Crystal record: LiTmNi (P-62m)

The starting structure is that of ScPdSn (P-62c), with Sc replaced by Tm, Pd replaced by Ni, and Sn replaced by Li.

Method
VASP relaxed the atoms and the lattice in PBE, with PBE PAW potentials (Li_sv, Ni_pv, Tm_3), a 520 eV cutoff, Gaussian smearing of 0.1 eV and 5×5×4 k-points along the computed cell's own vectors. The spins are collinear and spin–orbit coupling is left out, so no moment has an orbital part. An atom's moment is the part within a sphere round it, so the atoms' moments needn't add up to the cell's.

Computing times, on virtual CPUs of a shared Intel Xeon server
Method | k-points | Work | Runs | Total CPU time
PBE (VASP) | 5×5×4 | 1 cell of 18 atoms, relaxed | 5 | 2 h
A total includes any relaxation, mostly from another method's geometry, and further runs for band edges, spin states, other properties or references, whose cells and meshes can differ.

The 4f electrons of Tm are frozen in the core, as in Tm³⁺, so no computed moment includes theirs. By Hund's rules the free ion has 7 μB, from spin and orbit together, and a crystal's field can lower that. The PBE formation energy is against the pure elements, each relaxed by the same method, and has no fitted corrections. In a test on known compounds, such values lay typically 0.05 eV per atom from measured enthalpies, and over 0.18 in one case of ten. It doesn't show whether the crystal is stable against other compounds.

Structure
The crystal is hexagonal, P-62m (No. 189), with a = 6.924 Å, c = 3.823 Å. These and the sites are of the conventional cell, and the computed one has 18 atoms.

Element | Site | Position | Spin moment in PBE, without the 4f electrons of Tm (μB)
Li | 3f | 0, 0.7661, 0 | 0.00
Ni | 2c | 1/3, 2/3, 0 | 0.00
Ni | 1b | 0, 0, 1/2 | 0.00
Tm | 3g | 0, 0.4119, 1/2 | 0.00

Results
Property | Method and value
Net spin moment of the 18-atom cell, without the 4f electrons of Tm | PBE gives 0.00 μB
Formation energy | PBE gives −0.224 eV/atom
Volume | PBE gives 17.63 Å³ per atom

In PBE the state given has no atom with a moment of 0.1 μB or more, and no gap or one of under 0.1 eV. Its spins started with sizes of 1.5 μB on Ni. The crystal was first relaxed from a start with parallel spins, and two other patterns of signs were then tried at that geometry. Both ended with much the same moments as the first. An order that wasn't tried may lie lower. The relaxation kept the symmetry of the atoms and their starting spins. Any distortions of under 0.02 Å were then averaged out. The crystal started in the space group P-62c and ended in P-62m.